Relaxed structures: Ga5AlP4As2

One point defect at a time was put into Ga5AlP4As2: Ga vacancy (next to 1 As and 3 P); As vacancy; P interstitial. The perfect cell has 36 atoms. Its lattice was held, and the atoms relaxed.

Ga5AlP4As2 (Cm), relaxed in r2SCAN:
{"group": "Cm", "cell": {"a": 6.766, "b": 11.723, "c": 6.768, "beta": 109.45}, "sites": [["Al", "2a", 0.1724, 0, 0.4952], ["As", "4b", 0.0421, 0.1671, 0.625], ["Ga", "2a", 0.1663, 0.5, 0.9989], ["Ga", "4b", 0.1617, 0.3378, 0.4953], ["Ga", "4b", 0.1688, 0.1672, 0.0075], ["P", "2a", 0.0411, 0, 0.1244], ["P", "2a", 0.0419, 0.5, 0.6256], ["P", "4b", 0.0416, 0.3345, 0.1252]]}

A neutral Ga vacancy (next to 1 As and 3 P) in Ga5AlP4As2 (Cm), 36-atom cell, relaxed in r2SCAN:
35
Lattice="-1.1287 -5.8615 -6.3819 -1.1287 5.8615 -6.3819 9.0208 0 -6.3803" pbc="T T T"
P 6.782 -0.008 -18.409
Al 6.832 -0.023 -16.052
As 5.649 -1.965 -15.168
As 5.643 1.956 -15.179
P 2.244 0 -15.15
Ga 2.233 -0.008 -12.76
Ga 5.641 -1.959 -12.717
Ga 5.675 1.962 -12.725
P 4.511 -3.92 -11.974
P 1.11 -1.937 -12
P 4.51 -0.002 -11.982
P 7.912 1.954 -12.008
P 4.516 3.919 -11.972
P 7.898 -1.935 -11.947
P 1.112 1.956 -11.945
Ga 1.084 -1.897 -9.663
Ga 7.878 1.903 -9.661
Ga 4.482 -3.967 -9.618
Ga 7.935 -1.901 -9.569
Al 4.558 0.001 -9.618
Ga 1.058 1.964 -9.554
Ga 4.486 3.956 -9.599
As 0.002 -3.894 -8.785
As 3.382 -1.964 -8.781
P 0.002 0.001 -8.779
P 6.765 -0.008 -8.783
As 3.37 1.953 -8.771
As -0.013 3.905 -8.518
Ga -0.01 0.02 -6.391
Ga 6.804 -0.007 -6.397
Ga -0.016 -3.914 -6.334
Ga 3.376 -1.958 -6.324
Ga 3.353 1.973 -6.32
P 2.242 -0.011 -5.566
Al 2.265 -0.051 -3.172

A neutral Ga vacancy (next to 1 As and 3 P) in Ga5AlP4As2 (Cm), 36-atom cell, relaxed in PBEsol:
35
Lattice="-1.1267 -5.8498 -6.3702 -1.1267 5.8498 -6.3702 9.0023 0 -6.3681" pbc="T T T"
P 6.807 -0.075 -18.429
Al 6.826 -0.028 -16.057
As 5.64 1.949 -15.162
As 5.641 -1.961 -15.142
P 2.234 0 -15.114
Ga 5.635 -1.955 -12.687
Ga 2.218 -0.016 -12.724
Ga 5.676 1.955 -12.705
P 4.502 -3.915 -11.956
P 1.028 -1.932 -12.017
P 4.498 0.001 -11.968
P 7.932 2.008 -12.025
P 4.511 3.912 -11.959
P 7.889 -1.93 -11.914
P 1.104 1.956 -11.909
Ga 1.081 -1.889 -9.676
Ga 7.866 1.904 -9.67
Ga 4.47 -3.961 -9.604
Al 4.55 0.001 -9.606
Ga 4.476 3.95 -9.584
Ga 7.946 -1.893 -9.537
Ga 1.04 1.978 -9.518
As 0.002 -3.881 -8.77
As 3.368 -1.962 -8.769
P 0.002 -0.001 -8.764
P 6.761 -0.001 -8.776
As 3.358 1.952 -8.746
As -0.019 3.894 -8.356
Ga -0.015 0.026 -6.377
Ga 6.803 -0.003 -6.389
Ga -0.023 -3.913 -6.315
Ga 3.365 -1.954 -6.311
Ga 3.338 1.979 -6.291
P 2.231 -0.014 -5.545
Al 2.244 -0.074 -3.147

A neutral As vacancy in Ga5AlP4As2 (Cm), 36-atom cell, relaxed in r2SCAN:
35
Lattice="-1.1287 -5.8615 -6.3819 -1.1287 5.8615 -6.3819 9.0208 0 -6.3803" pbc="T T T"
P 6.743 0.028 -18.373
Al 6.833 0.062 -15.966
As 5.657 -1.908 -15.151
P 2.122 -0.063 -15.182
As 5.717 2.085 -15.211
Ga 2.238 0.012 -12.802
Ga 5.62 1.976 -12.774
Ga 5.648 -1.96 -12.699
P 4.509 -3.933 -11.96
P 1.143 -1.96 -11.982
P 7.919 -1.933 -11.962
P 4.5 0.009 -12.006
P 7.874 1.905 -11.981
P 4.495 3.912 -11.961
P 1.121 1.948 -11.95
Ga 4.474 -3.999 -9.6
Ga 1.089 -1.908 -9.588
Ga 8.231 -1.749 -9.565
Al 4.556 -0.013 -9.638
Ga 7.862 1.931 -9.568
Ga 1.073 2.219 -9.557
Ga 4.489 3.953 -9.574
As 0.017 -4.02 -8.816
As 3.386 -1.975 -8.804
P 6.769 0.006 -8.799
P 0.041 0.113 -8.827
As 3.389 1.943 -8.756
Ga 0.011 -0.025 -6.461
Ga 0.019 -3.879 -6.379
Ga 3.369 -1.981 -6.364
Ga 6.732 -0.014 -6.42
Ga 3.375 1.892 -6.307
Ga -0.019 3.895 -6.022
P 2.216 -0.069 -5.556
Al 2.053 -0.4 -3.188

A neutral As vacancy in Ga5AlP4As2 (Cm), 36-atom cell, relaxed in PBEsol:
35
Lattice="-1.1267 -5.8498 -6.3702 -1.1267 5.8498 -6.3702 9.0023 0 -6.3681" pbc="T T T"
P 6.727 0.031 -18.348
Al 6.824 0.064 -15.941
P 2.104 -0.063 -15.154
As 5.707 2.094 -15.189
As 5.648 -1.904 -15.118
Ga 2.232 0.014 -12.779
Ga 5.611 1.973 -12.752
Ga 5.637 -1.957 -12.667
P 1.141 -1.954 -11.963
P 4.489 0.012 -11.99
P 7.858 1.9 -11.963
P 4.5 -3.926 -11.937
P 7.906 -1.928 -11.933
P 1.115 1.946 -11.918
P 4.485 3.904 -11.935
Ga 4.46 -3.997 -9.582
Ga 1.081 -1.9 -9.575
Al 4.55 -0.013 -9.624
Ga 7.852 1.929 -9.554
Ga 4.479 3.948 -9.55
Ga 8.237 -1.744 -9.542
Ga 1.058 2.234 -9.53
As 0.027 -4.021 -8.807
As 3.377 -1.974 -8.786
P 6.764 0.001 -8.785
P 0.048 0.124 -8.812
As 3.374 1.94 -8.734
Ga 0.011 -0.025 -6.45
Ga 0.018 -3.868 -6.372
Ga 6.717 -0.015 -6.41
Ga 3.36 -1.976 -6.347
Ga 3.365 1.886 -6.284
Ga -0.019 3.889 -6.047
P 2.207 -0.072 -5.532
Al 2.03 -0.442 -3.165

A neutral P interstitial in Ga5AlP4As2 (Cm), 36-atom cell, relaxed in r2SCAN:
37
Lattice="-1.1287 -5.8615 -6.3819 -1.1287 5.8615 -6.3819 9.0208 0 -6.3803" pbc="T T T"
P 6.771 -0.049 -18.297
Al 6.86 0.006 -15.913
As 5.634 -1.919 -15.067
P 2.209 -0.028 -15.042
P 6.609 1.938 -14.381
Ga 2.215 -0.007 -12.669
Ga 5.604 -1.964 -12.637
Ga 5.608 1.949 -12.35
P 4.371 -3.93 -12.007
P 7.903 -1.897 -11.963
P 1.104 -1.963 -11.908
P 1.101 1.934 -11.904
P 4.456 -0.041 -11.848
P 4.465 3.941 -11.845
P 7.935 1.927 -11.744
As 6.478 -3.848 -9.848
Ga 4.152 -3.959 -9.633
Ga 7.943 -1.786 -9.596
Ga 1.097 1.886 -9.578
Ga 1.108 -1.912 -9.547
Al 4.553 -0.025 -9.505
Ga 4.48 3.976 -9.505
Ga 7.916 1.918 -9.422
As 3.361 1.955 -8.767
As 0.041 -3.902 -8.66
As 3.347 -1.939 -8.657
P 0.043 -0.02 -8.741
P 6.757 0 -8.663
As 0.047 3.896 -8.719
Ga -0.008 0.031 -6.359
Ga 3.292 1.95 -6.362
Ga 6.75 -0.011 -6.288
Ga -0.022 3.866 -6.266
Ga -0.018 -3.915 -6.245
Ga 3.345 -1.967 -6.226
P 2.228 0.005 -5.527
Al 2.297 0.006 -3.163

A neutral P interstitial in Ga5AlP4As2 (Cm), 36-atom cell, relaxed in PBEsol:
37
Lattice="-1.1267 -5.8498 -6.3702 -1.1267 5.8498 -6.3702 9.0023 0 -6.3681" pbc="T T T"
P 6.749 -0.054 -18.257
Al 6.843 -0.007 -15.875
As 5.621 -1.928 -15.028
P 2.212 -0.039 -15.002
P 6.638 1.973 -14.406
Ga 5.59 -1.97 -12.596
Ga 2.204 -0.013 -12.637
Ga 5.583 1.951 -12.379
P 4.355 -3.923 -11.969
P 1.098 -1.963 -11.877
P 7.878 -1.902 -11.903
P 1.092 1.928 -11.884
P 4.447 -0.036 -11.843
P 7.901 1.922 -11.751
P 4.451 3.936 -11.829
As 6.47 -3.848 -9.924
Ga 4.149 -3.957 -9.59
Ga 1.091 1.874 -9.561
Ga 1.109 -1.909 -9.523
Ga 7.94 -1.776 -9.529
Al 4.554 -0.023 -9.499
Ga 4.475 3.963 -9.492
Ga 7.898 1.913 -9.425
As 3.354 1.949 -8.753
P 0.04 -0.023 -8.712
As 0.077 3.894 -8.697
As 0.034 -3.889 -8.637
As 3.345 -1.931 -8.632
P 6.746 0.012 -8.637
Ga 3.279 1.945 -6.35
Ga -0.02 0.023 -6.339
Ga 6.73 -0.002 -6.267
Ga -0.021 3.854 -6.254
Ga -0.03 -3.909 -6.221
Ga 3.33 -1.959 -6.203
P 2.214 0.009 -5.517
Al 2.306 0.022 -3.158
